Crystal record: La3Y2AlO9 (P3m1)

This crystal was built from La3Y2ScO9 (P3m1; itself made from La2O3 by substitution) by replacing Sc by Al.

We optimised the atoms and lattice with plane-wave HSE06 in VASP, keeping the symmetry. For comparison we relaxed it with r2SCAN (VASP).

Computing times, on virtual CPUs of a shared Intel Xeon server
Method | k-points | One run
HSE06 (VASP) | 4×4×1 | 8.8 min on 16 CPUs
r2SCAN (VASP) | 8×8×2 | 4.1 min on 4 CPUs
M11 (VASP) | 4×4×1 | 12 min on 8 CPUs
One run is the wall time to compute the 15-atom cell from scratch, at fixed geometry with those k-points, plus any analysis of its bands, orbitals and charges, which differs between methods. Semilocal runs correct the energies, forces and stresses of HSE06 (VASP) for a coarse k-mesh, and a single run's time leaves them out.

A machine-learned potential finds that this structure, once disturbed, distorts and gains at least 191 meV per atom. The HSE06 k-mesh is coarse, which can put its gap about 0.05 eV off.

Method | Band gap (eV) | Formation energy (eV/atom) | Volume per atom (Å³) | Harmonic-mean electron mass (m_e)
HSE06 | 3.99 | −3.312 | 14.15 | n/a
r2SCAN | 3.17 | −3.477 | 14.24 | 0.867

In HSE06 the gap is direct; the valence edge is mainly O p; the conduction edge is mainly Al s, O p and O s. M11 typically makes a semiconductor's gap 4.2 eV too wide. The hybrid M11 in the program VASP disagrees on the band gap, giving 9.72 eV. mBJ in the program VASP has no result, as it failed a test of convergence.

At 0 K, the machine-learned potential MACE-MPA-0+D3(BJ) finds it unstable, with imaginary vibration at the zone centre (down to 214i cm⁻¹).

data_La3Y2AlO9
_symmetry_space_group_name_H-M 'P3m1'
_symmetry_Int_Tables_number 156
_cell_length_a 3.736
_cell_length_b 3.736
_cell_length_c 17.564
_cell_angle_alpha 90
_cell_angle_beta 90
_cell_angle_gamma 120
loop_
_atom_site_label
_atom_site_fract_x
_atom_site_fract_y
_atom_site_fract_z
O1 0.3333 0.6667 0.1155
O2 0 0 0.2182
O3 0.6667 0.3333 0.9897
O4 0.3333 0.6667 0.4433
O5 0 0 0.5421
O6 0.6667 0.3333 0.3322
O7 0.3333 0.6667 0.8107
O8 0 0 0.9021
O9 0.6667 0.3333 0.6798
Al1 0.3333 0.6667 0.9136
Y1 0.3333 0.6667 0.2427
Y2 0 0 0.4039
La1 0 0 0.067
La2 0.3333 0.6667 0.5783
La3 0 0 0.7609